Relaxed structures from a DFT study of Ge on Hf's site in HfSiO4 (I41/amd)

They can include metastable forms and reference structures, such as a clean host or a free molecule. Learned potentials proposed many of the starting structures, and made any amorphous part.

A periodic cell (GeHf15O64Si16), relaxed in r2SCAN:
96
Lattice="6.5812 -6.5812 5.9708 6.5812 6.5812 5.9708 -6.5812 -6.5812 5.9708" pbc="T T T"
O -1.215 -1.647 2.649
O 1.216 -1.646 2.651
Si 0 -1.645 3.731
Hf 3.29 1.646 3.728
O 3.339 -2.86 4.155
O 3.338 -0.432 4.155
O 0 -2.861 4.813
O 0 -0.43 4.812
Hf -0.001 -4.947 5.22
Si 3.386 -1.646 5.239
O -4.507 -4.932 5.636
O -2.074 -4.933 5.636
O 2.075 -4.933 5.635
O 4.506 -4.934 5.635
O 2.075 1.641 5.634
O 4.508 1.641 5.635
O 2.156 -1.647 6.312
O 4.631 -1.646 6.33
Si -3.292 -4.936 6.716
Si 3.292 -4.935 6.717
Hf 0 -1.645 6.713
Ge 6.587 -1.638 6.71
Si 3.292 1.643 6.715
Hf 6.584 4.938 6.722
O 0.001 -6.148 7.126
O 6.58 -6.071 7.122
O 0.001 -3.713 7.126
O 6.58 -3.594 7.101
O 6.581 0.31 7.106
O 6.581 2.783 7.122
O -3.294 -6.154 7.797
O 3.294 -6.153 7.797
O -3.293 -3.72 7.797
O 3.293 -3.721 7.798
O 3.295 0.428 7.796
O 3.295 2.86 7.797
Hf -3.281 -8.228 8.214
Hf 3.281 -8.227 8.215
Si 0 -4.931 8.204
Si 6.581 -4.839 8.193
Hf 3.313 -1.646 8.223
Si 6.582 1.554 8.197
O -1.21 -8.223 8.615
O 1.212 -8.223 8.615
O -1.216 -1.647 8.615
O 1.214 -1.647 8.613
O 5.353 -1.643 8.64
O 7.797 -1.643 8.626
O -1.216 -4.934 9.284
O 1.216 -4.935 9.283
O 5.366 -4.888 9.277
O 7.796 -4.889 9.277
O 5.367 1.601 9.279
O 7.797 1.602 9.28
Si 0.001 -8.232 9.705
Hf 3.29 -4.934 9.703
Si 0 -1.647 9.701
Si 6.579 -1.645 9.696
Hf 3.287 1.641 9.704
Hf 9.876 1.643 9.699
O 3.247 -9.443 10.124
O 3.248 -7.012 10.125
O 3.279 -2.865 10.122
O 9.879 -2.863 10.121
O 3.281 -0.428 10.123
O 9.878 -0.43 10.121
O 0.001 -9.458 10.762
O 0.001 -7.019 10.784
O 0 -2.863 10.788
O 6.584 -2.856 10.788
O 0 -0.434 10.791
O 6.584 -0.434 10.789
Hf 0.001 -11.499 11.183
Si 3.2 -8.228 11.207
Hf 0.003 -4.96 11.186
Hf 6.581 -4.924 11.187
Si 3.283 -1.647 11.199
Si 9.879 -1.646 11.2
O 2.074 -4.942 11.608
O 4.507 -4.94 11.607
O 1.955 -8.228 12.297
O 4.429 -8.228 12.282
O 2.069 -1.647 12.281
O 4.502 -1.646 12.276
O 8.663 -1.646 12.278
O 11.095 -1.646 12.28
Si 3.289 -4.939 12.688
Hf 6.582 -1.647 12.686
O 6.582 -6.159 13.091
O 6.582 -3.726 13.099
O 3.286 -6.155 13.767
O 3.288 -3.72 13.768
Hf 3.267 -8.228 14.189
Si 6.581 -4.945 14.174
O 5.365 -4.949 15.252
O 7.799 -4.948 15.251

A periodic cell (GeHf15O64Si16, charge +2), relaxed in r2SCAN:
96
Lattice="6.5812 -6.5812 5.9708 6.5812 6.5812 5.9708 -6.5812 -6.5812 5.9708" pbc="T T T"
O -1.205 -1.66 2.657
O 1.228 -1.643 2.675
Si 0 -1.65 3.739
Hf 3.287 1.625 3.743
O 3.375 -2.854 4.156
O 3.351 -0.431 4.176
O -0.016 -2.848 4.846
O -0.021 -0.446 4.832
Hf -0.004 -4.935 5.228
Si 3.415 -1.651 5.242
O -2.084 -4.911 5.648
O 2.072 -4.883 5.631
O 4.507 -4.932 5.627
O 2.089 1.629 5.642
O 4.53 1.618 5.637
O -4.522 -4.895 5.652
O 2.18 -1.657 6.32
O 4.668 -1.622 6.335
Si -3.302 -4.909 6.732
Si 3.295 -4.911 6.707
Hf 0.109 -1.655 6.691
Si 3.311 1.628 6.722
Hf 6.611 4.958 6.756
O 0.039 -6.143 7.118
O 6.584 -6.058 7.131
O 6.564 -3.555 7.125
Ge 6.372 -1.655 7.128
O 6.49 0.297 7.115
O 6.587 2.785 7.119
O -0.03 -3.703 7.151
O -3.292 -6.137 7.81
O 3.291 -6.133 7.776
O -3.323 -3.697 7.832
O 3.325 -3.69 7.794
O 3.317 0.406 7.801
O 3.323 2.848 7.797
Hf -3.271 -8.218 8.227
Hf 3.314 -8.223 8.158
Si 0.014 -4.942 8.21
Si 6.586 -4.835 8.204
Si 6.558 1.562 8.205
Hf 3.266 -1.635 8.268
O 1.244 -8.329 8.531
O 7.78 -1.641 8.529
O -1.183 -8.102 8.644
O 1.234 -1.655 8.618
O -1.166 -1.645 8.592
O 5.376 -1.649 8.716
O -1.176 -5.017 9.329
O 1.229 -4.895 9.291
O 5.375 -4.866 9.291
O 7.798 -4.89 9.29
O 5.356 1.609 9.3
O 7.783 1.6 9.277
Si 0.058 -8.415 9.614
Hf 3.307 -4.901 9.688
Si 0.029 -1.648 9.709
Hf 3.272 1.645 9.711
Hf 9.87 1.659 9.702
Si 6.654 -1.647 9.755
O 3.249 -6.976 10.038
O 3.144 -9.425 10.1
O 9.928 -2.861 10.147
O 3.287 -2.844 10.136
O 3.284 -0.426 10.139
O 9.89 -0.437 10.141
O -0.101 -9.621 10.591
O 0.501 -7.152 10.728
O 0.01 -2.865 10.79
O 6.66 -2.863 10.803
O 0.022 -0.459 10.806
O 6.651 -0.426 10.794
Si 3.063 -8.164 11.085
Hf -0.014 -11.546 11.161
Hf 0.022 -4.867 11.194
Hf 6.582 -4.942 11.204
Si 3.302 -1.636 11.226
Si 9.915 -1.645 11.228
O 2.069 -4.95 11.619
O 4.501 -4.96 11.611
O 1.365 -7.862 11.729
O 4.032 -8.221 12.341
O 2.088 -1.646 12.307
O 4.531 -1.641 12.288
O 8.688 -1.647 12.27
O 11.133 -1.64 12.29
Si 3.288 -4.951 12.702
Hf 6.608 -1.646 12.684
O 6.59 -6.193 13.07
O 6.547 -3.744 13.116
O 3.221 -6.174 13.782
O 3.31 -3.724 13.779
Si 6.569 -4.989 14.17
Hf 3.388 -8.218 14.32
O 5.34 -5.074 15.224
O 7.799 -5.02 15.233

A periodic cell (GeHf15O64Si16, charge -2), relaxed in r2SCAN:
96
Lattice="6.5812 -6.5812 5.9708 6.5812 6.5812 5.9708 -6.5812 -6.5812 5.9708" pbc="T T T"
O -1.226 -1.644 2.669
O 1.226 -1.645 2.669
Si 0 -1.641 3.732
Hf 3.294 1.657 3.728
O 3.288 -2.855 4.137
O 3.282 -0.422 4.136
O 0 -2.866 4.796
O 0.001 -0.414 4.794
Hf -0.001 -4.93 5.23
Si 3.25 -1.638 5.224
O -4.497 -4.935 5.63
O -2.071 -4.923 5.647
O 2.073 -4.923 5.645
O 4.497 -4.936 5.629
O 2.072 1.647 5.646
O 4.498 1.656 5.63
O 2 -1.641 6.261
O 4.386 -1.632 6.353
Si -3.294 -4.926 6.718
Si 3.294 -4.926 6.717
Hf -0.001 -1.638 6.724
Ge 6.583 -1.63 6.721
Si 3.294 1.649 6.717
Hf 6.583 4.943 6.713
O 0.001 -6.139 7.143
O 6.581 -3.838 7.083
O 0.001 -3.714 7.123
O 6.582 0.553 7.085
O 6.581 -6.225 7.179
O 6.58 2.938 7.172
O -3.296 -6.149 7.788
O 3.297 -6.147 7.789
O -3.286 -3.722 7.805
O 3.287 -3.723 7.805
O 3.287 0.446 7.806
O 3.297 2.87 7.789
Hf -3.29 -8.221 8.206
Hf 3.289 -8.22 8.209
Si 6.582 -4.972 8.212
Si 0 -4.918 8.215
Hf 3.332 -1.638 8.196
Si 6.582 1.69 8.212
O -1.224 -8.215 8.582
O 1.224 -8.215 8.58
O -1.22 -1.638 8.625
O 1.22 -1.638 8.624
O 5.279 -1.638 8.804
O 7.885 -1.638 8.805
O -1.231 -4.891 9.269
O 1.231 -4.89 9.268
O 5.365 -4.935 9.299
O 7.797 -4.935 9.301
O 5.364 1.657 9.299
O 7.798 1.658 9.301
Si 0.001 -8.221 9.672
Hf 3.286 -4.925 9.707
Si 0.001 -1.638 9.703
Si 6.581 -1.64 9.735
Hf 3.282 1.647 9.706
Hf 9.88 1.647 9.699
O 3.295 -9.436 10.107
O 3.3 -7.003 10.106
O 3.252 -2.87 10.138
O 9.913 -2.869 10.137
O 3.252 -0.408 10.138
O 9.912 -0.409 10.138
O 0 -9.529 10.594
O 0 -6.919 10.605
O -0.001 -2.86 10.78
O 6.581 -2.863 10.826
O 0 -0.42 10.784
O 6.582 -0.416 10.827
Hf 0.003 -11.468 11.211
Si 3.331 -8.219 11.194
Hf 0.003 -4.973 11.209
Hf 6.579 -4.93 11.2
Si 3.28 -1.639 11.191
Si 9.883 -1.639 11.192
O 2.083 -4.925 11.602
O 4.51 -4.935 11.618
O 4.583 -8.222 12.23
O 2.194 -8.215 12.322
O 2.076 -1.64 12.285
O 4.502 -1.639 12.262
O 8.661 -1.639 12.262
O 11.086 -1.64 12.286
Si 3.288 -4.933 12.689
Hf 6.58 -1.639 12.691
O 6.582 -6.143 13.089
O 6.582 -3.717 13.117
O 3.295 -6.137 13.777
O 3.285 -3.71 13.759
Hf 3.249 -8.219 14.161
Si 6.581 -4.941 14.186
O 5.351 -4.974 15.239
O 7.813 -4.974 15.237

A periodic cell (GeHf15O64Si16, charge -1, atomic moments summing to 0.9 μB), relaxed in r2SCAN:
96
Lattice="6.5812 -6.5812 5.9708 6.5812 6.5812 5.9708 -6.5812 -6.5812 5.9708" pbc="T T T"
O -1.221 -1.64 2.66
O 1.221 -1.641 2.66
Si 0 -1.64 3.732
Hf 3.295 1.655 3.734
O 3.305 -2.855 4.145
O 3.303 -0.422 4.145
O 0 -2.86 4.805
O 0 -0.418 4.804
Hf 0 -4.937 5.226
Si 3.309 -1.639 5.231
O -4.503 -4.935 5.634
O -2.072 -4.925 5.641
O 2.072 -4.925 5.641
O 4.503 -4.935 5.634
O 2.072 1.647 5.641
O 4.504 1.656 5.635
O 2.068 -1.64 6.288
O 4.493 -1.637 6.346
Si -3.292 -4.928 6.718
Si 3.292 -4.928 6.718
Hf 0 -1.64 6.717
Ge 6.581 -1.631 6.723
Si 3.292 1.65 6.718
Hf 6.581 4.941 6.718
O 6.582 -6.154 7.148
O 0.001 -6.141 7.136
O 0 -3.71 7.125
O 6.582 -3.727 7.089
O 6.582 0.448 7.091
O 6.582 2.873 7.146
O -3.296 -6.148 7.795
O 3.295 -6.148 7.794
O -3.287 -3.717 7.802
O 3.287 -3.717 7.801
O 3.286 0.439 7.801
O 3.294 2.87 7.795
Hf -3.283 -8.22 8.21
Hf 3.283 -8.22 8.21
Si 0 -4.922 8.211
Si 6.582 -4.912 8.204
Hf 3.314 -1.639 8.209
Si 6.581 1.634 8.205
O -1.218 -8.218 8.601
O 1.218 -8.218 8.601
O -1.216 -1.638 8.619
O 1.217 -1.638 8.62
O 5.317 -1.639 8.716
O 7.847 -1.639 8.716
O -1.223 -4.908 9.278
O 1.224 -4.907 9.279
O 5.365 -4.916 9.29
O 7.798 -4.916 9.29
O 5.365 1.638 9.29
O 7.798 1.639 9.29
Si 0 -8.221 9.692
Hf 3.287 -4.926 9.702
Si 0 -1.639 9.703
Si 6.582 -1.639 9.715
Hf 3.288 1.648 9.702
Hf 9.876 1.648 9.704
O 3.276 -9.437 10.116
O 3.279 -7.004 10.116
O 3.269 -2.863 10.128
O 9.895 -2.863 10.128
O 3.269 -0.416 10.128
O 9.895 -0.415 10.128
O 0 -9.491 10.682
O 0 -6.957 10.692
O 0 -2.856 10.786
O 6.581 -2.857 10.805
O 0 -0.423 10.788
O 6.581 -0.421 10.805
Hf -0.001 -11.487 11.197
Si 3.273 -8.22 11.202
Hf -0.001 -4.953 11.196
Hf 6.582 -4.923 11.196
Si 3.283 -1.639 11.196
Si 9.88 -1.639 11.195
O 2.078 -4.925 11.605
O 4.509 -4.934 11.612
O 2.089 -8.218 12.317
O 4.513 -8.221 12.26
O 2.072 -1.639 12.283
O 4.504 -1.639 12.27
O 8.659 -1.639 12.269
O 11.091 -1.639 12.283
Si 3.289 -4.931 12.688
Hf 6.582 -1.638 12.689
O 6.582 -6.148 13.093
O 6.582 -3.716 13.109
O 3.295 -6.142 13.772
O 3.287 -3.711 13.765
Hf 3.269 -8.22 14.181
Si 6.582 -4.938 14.181
O 5.357 -4.955 15.247
O 7.806 -4.955 15.248

A periodic cell (GeHf15O64Si16, charge +2), relaxed in r2SCAN:
96
Lattice="6.5812 -6.5812 5.9708 6.5812 6.5812 5.9708 -6.5812 -6.5812 5.9708" pbc="T T T"
O -1.244 -1.49 2.598
O 1.201 -1.49 2.589
Si -0.019 -1.585 3.644
Hf 3.284 1.613 3.755
O -0.017 -3.167 4.11
O 3.201 -2.894 4.128
O 3.307 -0.46 4.189
O -0.021 -0.6 4.906
Si 3.267 -1.708 5.247
Hf -0.016 -5.104 5.297
O -4.518 -4.957 5.654
O -2.075 -4.967 5.658
O 2.044 -4.972 5.657
O 4.488 -4.956 5.654
O 2.065 1.628 5.652
O 4.529 1.65 5.661
O 6.548 -0.224 6.23
O 4.462 -1.796 6.343
O 2.011 -1.718 6.302
Si -3.3 -4.964 6.735
Si 3.269 -4.967 6.736
Si 3.292 1.623 6.729
Hf 6.565 5.03 6.693
Hf -0.015 -1.578 6.841
Ge 6.66 -1.966 6.896
O -0.02 -3.702 7.032
O 6.562 -6.1 7.096
O -0.015 -6.154 7.184
O 6.584 -3.743 7.174
O 6.566 2.878 7.216
O -3.274 -6.177 7.822
O 3.241 -6.181 7.823
O -3.31 -3.76 7.829
O 3.277 -3.766 7.829
O 3.235 0.392 7.787
O 3.306 2.841 7.81
Hf -3.305 -8.246 8.226
Hf 3.267 -8.247 8.227
Si -0.016 -4.867 8.194
Hf 3.308 -1.683 8.184
Si 6.567 -4.978 8.26
O 5.418 -1.663 8.526
O 7.753 -1.667 8.559
O 1.206 -1.629 8.649
O -1.23 -8.251 8.703
O 1.188 -8.252 8.696
O -1.222 -1.631 8.654
Si 6.564 2.306 8.712
O 5.353 -5.01 9.322
O 7.778 -5.011 9.324
O -1.218 -4.835 9.289
O 1.186 -4.828 9.289
O 5.318 1.465 9.26
O 7.809 1.461 9.258
Hf 3.265 -4.962 9.721
Si 6.566 -1.677 9.694
Si -0.004 -1.583 9.719
Hf 3.278 1.601 9.706
Hf 9.852 1.608 9.708
Si -0.019 -8.266 9.763
O 3.327 -9.475 10.111
O 3.329 -2.886 10.117
O 9.82 -2.884 10.122
O 3.323 -0.461 10.117
O 9.828 -0.461 10.122
O 3.219 -7.043 10.17
O 0.007 -6.841 10.713
O 6.562 -2.909 10.752
O -0.013 -2.775 10.821
O 6.563 -0.508 10.827
O -0.013 -0.369 10.782
O -0.004 -9.329 10.974
Hf -0.017 -11.497 11.198
Si 3.261 -8.288 11.223
Hf 6.564 -4.95 11.22
Hf -0.017 -4.747 11.167
Si 3.302 -1.673 11.201
Si 9.837 -1.673 11.209
O 4.481 -4.961 11.62
O 2.019 -4.931 11.633
O 2.051 -8.386 12.328
O 4.505 -8.291 12.287
O 2.063 -1.655 12.255
O 4.505 -1.672 12.31
O 8.625 -1.672 12.306
O 11.07 -1.657 12.264
Si 3.256 -4.962 12.699
Hf 6.564 -1.681 12.728
O 6.562 -6.129 13.146
O 6.563 -3.716 13.097
O 3.307 -6.193 13.759
O 3.242 -3.744 13.778
Hf 3.277 -8.262 14.188
Si 6.564 -4.897 14.208
O 5.355 -4.869 15.29
O 7.773 -4.873 15.29

A periodic cell (GeHf15O64Si16), relaxed in r2SCAN:
96
Lattice="6.5812 -6.5812 5.9708 6.5812 6.5812 5.9708 -6.5812 -6.5812 5.9708" pbc="T T T"
O -1.212 -1.655 2.648
O 1.221 -1.655 2.646
Si 0.005 -1.658 3.726
Hf 3.301 1.639 3.726
O 3.34 -2.869 4.156
O 3.348 -0.44 4.153
O 0.006 -2.874 4.803
O 0.005 -0.446 4.813
Hf 0.005 -4.955 5.214
Si 3.394 -1.653 5.238
O -4.502 -4.943 5.634
O -2.069 -4.94 5.633
O 2.081 -4.943 5.632
O 4.515 -4.939 5.635
O 2.081 1.633 5.636
O 4.513 1.635 5.63
O 2.16 -1.653 6.309
O 4.636 -1.649 6.332
Si -3.287 -4.943 6.715
Si 3.299 -4.943 6.714
Hf 0.004 -1.654 6.704
Si 3.301 1.635 6.714
Hf 6.588 4.923 6.718
Ge 6.575 -1.693 6.81
O 0.006 -6.155 7.132
O 6.587 -6.091 7.117
O 0.007 -3.719 7.107
O 6.589 -3.624 7.118
O 6.587 0.277 7.096
O 6.587 2.761 7.121
O -3.284 -6.161 7.794
O 3.295 -6.16 7.795
O -3.297 -3.726 7.793
O 3.308 -3.726 7.792
O 3.301 0.42 7.795
O 3.305 2.851 7.797
Hf -3.273 -8.236 8.213
Hf 3.282 -8.235 8.217
Si 0.006 -4.926 8.198
Si 6.587 -4.875 8.203
Hf 3.313 -1.656 8.213
Si 6.588 1.527 8.188
O -1.207 -8.258 8.61
O 1.216 -8.257 8.609
O -1.206 -1.655 8.609
O 1.223 -1.654 8.612
O 5.394 -1.665 8.61
O 7.813 -1.664 8.643
O -1.217 -4.899 9.267
O 1.229 -4.898 9.267
O 5.37 -4.914 9.28
O 7.802 -4.913 9.283
O 5.373 1.579 9.274
O 7.802 1.576 9.275
Si 0.005 -8.217 9.707
Hf 3.29 -4.944 9.701
Si 6.595 -1.661 9.711
Si 0.007 -1.648 9.7
Hf 3.296 1.638 9.703
Hf 9.879 1.637 9.697
O 3.247 -9.45 10.128
O 3.24 -7.02 10.124
O 3.303 -2.867 10.114
O 9.886 -2.869 10.119
O 3.299 -0.44 10.114
O 9.891 -0.437 10.119
O 0.003 -6.944 10.679
O 0.002 -9.416 10.806
O 0.004 -2.859 10.791
O 6.581 -2.874 10.792
O 0.005 -0.429 10.783
O 6.581 -0.447 10.793
Hf 0.008 -11.492 11.183
Si 3.19 -8.234 11.212
Hf 0.008 -4.968 11.169
Hf 6.586 -4.943 11.193
Si 3.293 -1.653 11.197
Si 9.886 -1.654 11.198
O 4.512 -4.95 11.607
O 2.081 -4.943 11.602
O 1.949 -8.23 12.307
O 4.428 -8.235 12.278
O 2.075 -1.654 12.274
O 4.508 -1.653 12.277
O 8.666 -1.654 12.273
O 11.099 -1.654 12.28
Si 3.293 -4.946 12.686
Hf 6.585 -1.66 12.699
O 6.588 -6.169 13.099
O 6.588 -3.74 13.091
O 3.295 -6.162 13.767
O 3.289 -3.728 13.767
Hf 3.28 -8.235 14.185
Si 6.587 -4.949 14.176
O 5.373 -4.94 15.257
O 7.804 -4.941 15.255

A periodic cell (GeHf15O64Si16), relaxed in r2SCAN:
96
Lattice="6.5812 -6.5812 5.9708 6.5812 6.5812 5.9708 -6.5812 -6.5812 5.9708" pbc="T T T"
O -1.217 -1.65 2.656
O 1.218 -1.649 2.657
Si 0 -1.65 3.732
Hf 3.296 1.641 3.735
O 3.353 -2.864 4.167
O 3.355 -0.435 4.166
O 0 -2.865 4.813
O 0 -0.437 4.818
Hf -0.001 -4.942 5.233
Si 3.414 -1.649 5.252
O -4.509 -4.941 5.641
O -2.075 -4.935 5.645
O 2.076 -4.935 5.644
O 4.508 -4.942 5.639
O 2.077 1.636 5.644
O 4.508 1.643 5.638
O 2.17 -1.649 6.316
O 4.654 -1.647 6.353
Si -3.296 -4.938 6.723
Si 3.296 -4.938 6.723
Hf 0 -1.652 6.705
Si 3.297 1.639 6.723
Hf 6.583 4.935 6.723
Ge 6.583 -1.657 6.969
O 0 -6.144 7.141
O 6.581 -6.077 7.129
O 0 -3.711 7.117
O 6.581 -3.598 7.129
O 6.581 0.287 7.123
O 6.581 2.774 7.127
O -3.294 -6.155 7.806
O 3.294 -6.154 7.806
O -3.308 -3.718 7.8
O 3.308 -3.72 7.8
O 3.305 0.423 7.802
O 3.297 2.855 7.807
Hf -3.274 -8.23 8.224
Hf 3.273 -8.23 8.226
Si 0 -4.918 8.209
Si 6.582 -4.858 8.208
Hf 3.292 -1.65 8.223
Si 6.582 1.551 8.201
O -1.212 -8.238 8.608
O 1.212 -8.237 8.607
O 5.381 -1.651 8.642
O 7.779 -1.652 8.641
O -1.212 -1.649 8.616
O 1.212 -1.649 8.615
O -1.224 -4.888 9.275
O 1.224 -4.888 9.274
O 5.366 -4.898 9.291
O 7.796 -4.898 9.292
O 5.369 1.593 9.288
O 7.794 1.594 9.289
Si 0 -8.227 9.713
Hf 3.285 -4.939 9.71
Si 6.581 -1.65 9.749
Si 0 -1.647 9.71
Hf 3.287 1.643 9.713
Hf 9.875 1.643 9.709
O 3.23 -9.445 10.138
O 3.228 -7.015 10.137
O 3.294 -2.862 10.122
O 9.87 -2.861 10.122
O 3.292 -0.435 10.122
O 9.871 -0.436 10.122
O 0 -9.486 10.71
O 0 -6.948 10.678
O -0.001 -2.86 10.798
O 6.582 -2.865 10.812
O -0.001 -0.432 10.794
O 6.582 -0.435 10.813
Hf 0.001 -11.479 11.181
Si 3.168 -8.23 11.223
Hf 0.002 -4.978 11.173
Hf 6.58 -4.938 11.202
Si 3.285 -1.648 11.206
Si 9.878 -1.648 11.207
O 2.073 -4.938 11.61
O 4.505 -4.946 11.617
O 1.928 -8.228 12.323
O 4.413 -8.23 12.286
O 2.07 -1.649 12.284
O 4.503 -1.649 12.281
O 8.66 -1.649 12.282
O 11.093 -1.649 12.285
Si 3.284 -4.942 12.694
Hf 6.581 -1.65 12.726
O 6.582 -6.17 13.092
O 6.582 -3.739 13.107
O 3.276 -6.16 13.773
O 3.285 -3.725 13.778
Hf 3.288 -8.231 14.19
Si 6.581 -4.958 14.18
O 7.802 -4.976 15.25
O 5.36 -4.977 15.25

A periodic cell (GeHf15O64Si16, charge -1, atomic moments summing to 0.9 μB), relaxed in r2SCAN:
96
Lattice="6.5812 -6.5812 5.9708 6.5812 6.5812 5.9708 -6.5812 -6.5812 5.9708" pbc="T T T"
O -1.22 -1.649 2.662
O 1.22 -1.649 2.663
Si 0 -1.649 3.734
Hf 3.294 1.643 3.736
O 3.305 -2.864 4.154
O 3.306 -0.434 4.155
O 0 -2.868 4.809
O 0 -0.431 4.81
Hf -0.001 -4.94 5.232
Si 3.313 -1.649 5.242
O -4.501 -4.946 5.639
O 2.073 -4.937 5.649
O 4.501 -4.946 5.638
O 2.073 1.639 5.649
O 4.501 1.648 5.638
O -2.072 -4.937 5.65
O 2.066 -1.649 6.295
O 4.485 -1.649 6.363
Si -3.293 -4.939 6.725
Si 3.293 -4.939 6.724
Hf 0 -1.648 6.721
Si 3.293 1.641 6.724
Hf 6.583 4.934 6.718
Ge 6.582 -1.651 6.879
O 0 -6.148 7.145
O 0 -3.72 7.125
O 6.582 -3.726 7.115
O 6.581 0.428 7.114
O 6.581 -6.157 7.152
O 6.581 2.861 7.153
O -3.293 -6.158 7.801
O 3.293 -6.157 7.801
O -3.29 -3.728 7.807
O 3.29 -3.729 7.807
O 3.29 0.431 7.807
O 3.295 2.859 7.801
Hf -3.281 -8.23 8.219
Hf 3.281 -8.23 8.221
Si 0 -4.926 8.217
Si 6.582 -4.925 8.214
Hf 3.307 -1.649 8.206
Si 6.582 1.627 8.214
O -1.217 -8.232 8.603
O 1.217 -8.231 8.603
O -1.218 -1.65 8.628
O 1.217 -1.65 8.628
O 5.346 -1.649 8.695
O 7.816 -1.649 8.695
O -1.227 -4.899 9.279
O 1.227 -4.899 9.278
O 5.365 -4.928 9.299
O 7.797 -4.928 9.3
O 5.365 1.629 9.299
O 7.797 1.63 9.3
Si 0 -8.23 9.706
Hf 3.287 -4.938 9.712
Si 0 -1.649 9.712
Si 6.581 -1.649 9.741
Hf 3.285 1.64 9.711
Hf 9.877 1.64 9.707
O 3.277 -9.446 10.125
O 3.276 -7.015 10.125
O 3.285 -2.869 10.127
O 9.878 -2.868 10.127
O 3.285 -0.429 10.128
O 9.878 -0.43 10.128
O 0 -9.517 10.659
O 0 -6.939 10.653
O -0.001 -2.868 10.792
O 6.581 -2.868 10.816
O -0.001 -0.43 10.791
O 6.582 -0.431 10.817
Hf 0.002 -11.476 11.202
Si 3.269 -8.23 11.212
Hf 0.002 -4.985 11.202
Hf 6.58 -4.94 11.203
Si 3.288 -1.649 11.2
Si 9.875 -1.649 11.2
O 2.08 -4.933 11.61
O 4.509 -4.943 11.621
O 2.096 -8.231 12.332
O 4.516 -8.231 12.265
O 2.076 -1.649 12.283
O 4.505 -1.649 12.276
O 8.658 -1.649 12.277
O 11.087 -1.649 12.284
Si 3.288 -4.941 12.695
Hf 6.581 -1.65 12.714
O 6.582 -6.159 13.096
O 6.582 -3.732 13.115
O 3.291 -6.151 13.778
O 3.286 -3.721 13.772
Hf 3.273 -8.23 14.173
Si 6.581 -4.953 14.188
O 7.808 -4.978 15.249
O 5.355 -4.979 15.25
